Computed properties of NbRu4Ge3 (I4/mmm)

NbRu4Ge3 was built from VRu4Ge3 (I4/mmm) by replacing V by Nb.

Method
The geometry is from r2SCAN (VASP, 500 eV cutoff) under symmetry constraints. Values from the machine-learned potential PET-OMat-S and GAM (VASP) follow a separate relaxation.

Computing times, on virtual CPUs of a shared Intel Xeon server
Method | k-points | One run
r2SCAN (VASP) | 9×9×9 | not given
r2SCAN (GPAW) | 9×9×9 | 8.8 min on 8 CPUs
GAM (VASP) | 9×9×9 | not given
SCAN (VASP) | 9×9×9 | not given
RPA@PBEsol (VASP) | n/a | not given
PET-OMat-S | n/a | under 1 s on 1 CPU
PBEsol+DMFT (w2dynamics) | 10×10×10 | not given
One run is the wall time to compute the 8-atom cell from scratch, at fixed geometry with those k-points, plus any analysis of its bands, orbitals and charges, which differs between methods. The RPA's time for a cell covers about twenty starts of its program, on the primitive cell and several k-meshes, which count as one run. DMFT's k-points and times are for primitive cells, which can have fewer atoms, and one run covers its bands and all the iterations of its loop.

GAM is a nonseparable gradient functional of the Minnesota family, made for molecules, including those with transition metals. The density of states is a broadened average over interpolated bands, and can be 20% or more from the value at the Fermi level itself.

Structure
The crystal is tetragonal, I4/mmm (No. 139), with a = 4.296 Å, c = 12.346 Å. Its sites are Nb 2a (0, 0, 0); Ge 2b (0, 0, 1/2), 4e (0, 0, 0.2499); Ru 8g (0, 1/2, 0.1273).

Properties
Property | Method and value
Formation energy (eV/atom) | r2SCAN gives −0.268, PET-OMat-S gives −0.241, GAM gives −0.516
Volume per atom (Å³) | r2SCAN gives 14.24, PET-OMat-S gives 14.56, GAM gives 14.17
Bulk modulus (GPa) | PET-OMat-S gives 209
Density of states at E_F (states/eV per atom) | r2SCAN gives 0.84, GAM gives 0.84

It has no band gap in r2SCAN, and the states at the Fermi level are mainly Ru d. Dynamical mean-field theory (PBEsol+DMFT in w2dynamics; U = 3 eV and J = 0.48 eV on Nb d; U = 4.7 eV and J = 0.62 eV on Ru d) describes the paramagnet at 600 K. Such results depend on U and J. The paramagnet is a Fermi liquid. It has a mass enhancement of 1.2 and no large unscreened d moment.

Stability
At 0 K, PET-OMat-S finds no imaginary vibration in a supercell of 64 atoms. The RPA's numerical error is about 5 meV per atom in a crystal with a clear gap and 15 in one without (40 in a magnetic metal), or at times three times that, so it doesn't resolve smaller differences. In RPA@PBEsol (VASP), at the r2SCAN geometry and so with some strain energy, this crystal's formation energy from the elements is −0.275 eV/atom.